Crystal record: ZnInGaSe2Te2 (C2)

This crystal was derived from CdInGaSe2Te2 (C2) by replacing Cd by Zn.

The geometry is from PBEsol (VASP, 450 eV cutoff) under symmetry constraints. Single-point runs followed with the hybrid HSE06 (VASP). Values from the machine-learned potential PET-OMat-S follow a separate relaxation.

Computing times, on virtual CPUs of a shared Intel Xeon server
Method | k-points | One run
PBEsol (VASP) | 5×5×6 | not given
r2SCAN (GPAW) | 5×5×6 | 4.1 min on 8 CPUs
HSE03 (VASP) | 3×3×3 | not given
HSE06 (VASP) | 3×3×3 | not given
PET-OMat-S | n/a | under 1 s on 1 CPU
One run is the wall time to compute the 7-atom cell from scratch, at fixed geometry with those k-points, plus any analysis of its bands, orbitals and charges, which differs between methods. Semilocal runs correct the energies, forces and stresses of HSE03 (VASP) and HSE06 (VASP) for a coarse k-mesh, and a single run's time leaves them out.

Spin-orbit coupling is left out of the properties listed below, though the crystal holds Te. The HSE06 k-mesh is coarse, which can put its gap about 0.05 eV off.

data_ZnInGaSe2Te2
_symmetry_space_group_name_H-M 'C2'
_symmetry_Int_Tables_number 5
_cell_length_a 8.206
_cell_length_b 11.324
_cell_length_c 5.926
_cell_angle_alpha 90
_cell_angle_beta 133.77
_cell_angle_gamma 90
loop_
_atom_site_label
_atom_site_fract_x
_atom_site_fract_y
_atom_site_fract_z
Ga1 0 0.2368 0.5
Se1 0.2398 0.1333 0.0002
Zn1 0 0.0017 0
In1 0 0.4985 0
Te1 0.2866 0.3543 0.5249

Zn has 2 Se at 2.47 and 2 Te at 2.64 Å; In has 2 Se at 2.63 and 2 Te at 2.78 Å; Ga has 2 Se at 2.44 and 2 Te at 2.62 Å.

Property | Method and value
Band gap (eV) | PBEsol gives 0.84, HSE06 gives 1.71
Formation energy (eV/atom) | PBEsol gives −0.442, PET-OMat-S gives −0.495
Volume per atom (Å³) | PBEsol gives 28.41, PET-OMat-S gives 30.37
Bulk modulus (GPa) | PBEsol gives 35, PET-OMat-S gives 29
Harmonic-mean hole mass (m_e) | PBEsol gives 0.19, HSE06 gives 0.25
Shear modulus (GPa) | PBEsol gives 19, PET-OMat-S gives 17

In PBEsol the gap is direct; the valence edge is mainly Te p and Se p.

At 0 K, PBEsol finds no imaginary vibration at the zone centre.